Relaxed structures: GdTlTe2

Films of GdTlTe2 with (11-20) faces were cut to different thicknesses. Each has the bulk's composition, and bare surfaces. The in-plane lattice was held at the bulk's, and all atoms relaxed.

GdTlTe2 (R-3m), spin-polarized, relaxed in PBEsol (VASP):
{"group": "R-3m", "cell": {"a": 4.396, "c": 23.972}, "sites": [["Gd", "3b", 0, 0, 0.5], ["Te", "6c", 0, 0, 0.2399], ["Tl", "3a", 0, 0, 0]]}

GdTlTe2 (R-3m), spin-polarized, relaxed in r2SCAN (VASP):
{"group": "R-3m", "cell": {"a": 4.486, "c": 24.438}, "sites": [["Gd", "3b", 0, 0, 0.5], ["Te", "6c", 0, 0, 0.2384], ["Tl", "3a", 0, 0, 0]]}

GdTlTe2 (R-3m), spin-polarized, relaxed in mBEEF (VASP):
{"group": "R-3m", "cell": {"a": 4.514, "c": 24.399}, "sites": [["Gd", "3b", 0, 0, 0.5], ["Te", "6c", 0, 0, 0.2376], ["Tl", "3a", 0, 0, 0]]}

The (11-20) surface of GdTlTe2 (R-3m), 8.8 Å film, spin-polarized, relaxed in PBEsol (VASP):
16
Lattice="8.3842 0.0001 0 -2.3051 7.2569 0 0 0 19.5941" pbc="T T F"
Te 1.868 1.792 6.391
Te 4.211 5.465 6.391
Tl -1.153 3.628 6.64
Gd 4.192 0 6.876
Tl 0 0 8.383
Gd 3.04 3.629 8.478
Te 5.525 1.79 8.797
Te 0.555 5.467 8.797
Te 1.707 1.839 10.797
Te 4.372 5.418 10.797
Gd 4.192 0 11.116
Tl -1.153 3.628 11.211
Gd 3.04 3.629 12.718
Tl 0 0 12.954
Te 5.363 1.837 13.203
Te 0.716 5.42 13.203

The (11-20) surface of GdTlTe2 (R-3m), 8.8 Å film, spin-polarized, relaxed in r2SCAN (VASP):
16
Lattice="8.5485 -0.0019 0 -2.3519 7.4044 0 0 0 19.5941" pbc="T T F"
Te 1.956 1.815 6.303
Te 4.241 5.588 6.303
Tl -1.176 3.702 6.573
Gd 4.274 -0.001 6.872
Tl 0 0 8.319
Gd 3.098 3.701 8.408
Te 5.602 1.838 8.78
Te 0.595 5.564 8.78
Te 1.771 1.862 10.814
Te 4.426 5.54 10.814
Gd 4.274 -0.001 11.186
Tl -1.176 3.702 11.275
Gd 3.098 3.701 12.723
Tl 0 0 13.021
Te 5.417 1.886 13.291
Te 0.78 5.517 13.291

The (11-20) surface of GdTlTe2 (R-3m), 8.8 Å film, spin-polarized, relaxed in mBEEF (VASP):
16
Lattice="8.543 -0.021 0 -2.367 7.4518 0 0 0 19.5941" pbc="T T F"
Te 1.977 1.813 6.288
Te 4.199 5.618 6.288
Tl -1.183 3.726 6.569
Gd 4.272 -0.01 6.867
Tl 0 0 8.262
Gd 3.088 3.715 8.382
Te 5.576 1.839 8.759
Te 0.6 5.592 8.759
Te 1.783 1.866 10.835
Te 4.393 5.565 10.835
Gd 4.272 -0.01 11.212
Tl -1.183 3.726 11.332
Gd 3.088 3.715 12.727
Tl 0 0 13.025
Te 5.382 1.892 13.306
Te 0.794 5.539 13.306
